Orthorhombic Nb3CoPd2Ge3 from first principles

This crystal was derived from Ti3CoPd2Ge3 (Amm2; itself made from TiPdGe by substitution) by replacing Ti by Nb.

The DFT code relaxed the cell in PBE, with the DFT code's soft PAW datasets, plane waves to 420 eV, Gaussian smearing of 0.1 eV. A copy was also relaxed with the machine-learned potential SevenNet-0 and r2SCAN.

Computing times, on virtual CPUs of a shared Intel Xeon (Granite Rapids) server
Method | k-points | One run
PBE | 9×6×6 | 73 s on 2 CPUs
r2SCAN | 9×6×6 | 91 s on 8 CPUs
SevenNet-0 | n/a | under 1 s on 1 CPU
One run is the wall time to compute the 9-atom cell from scratch, at fixed geometry with those k-points, plus any analysis of its bands, orbitals and charges, which differs between methods.

The density of states is a broadened average over interpolated bands, and can be 20% or more from the value at the Fermi level itself. The properties listed below are for a state with no moment on Co.

Property | Method and value
Formation energy (eV/atom) | PBE gives −0.432, SevenNet-0 gives −0.474
Volume per atom (Å³) | PBE gives 15.54, SevenNet-0 gives 15.65, r2SCAN gives 15.25
Bulk modulus (GPa) | SevenNet-0 gives 154
Density of states at E_F (states/eV per atom) | PBE gives 0.80, r2SCAN gives 0.70

It has no band gap in PBE, and the states at the Fermi level are mainly Nb d and Co d.

At 0 K, SevenNet-0 finds it unstable, with imaginary vibration in a supercell of 72 atoms (down to 31i cm⁻¹).

The crystal is orthorhombic (Amm2). Its primitive cell in extended XYZ format, in Å:
9
Lattice="3.7999 0 0 0 5.7304 3.2105 0 -5.7304 3.2105" pbc="T T T"
Nb 0 -3.363 4.529
Nb 0 0 3.667
Nb 0 3.363 4.529
Co 1.9 0 1.675
Ge 1.9 1.865 3.16
Ge 0 0 0.134
Ge 1.9 -1.865 3.16
Pd 1.9 -4.283 2.415
Pd 1.9 4.283 2.415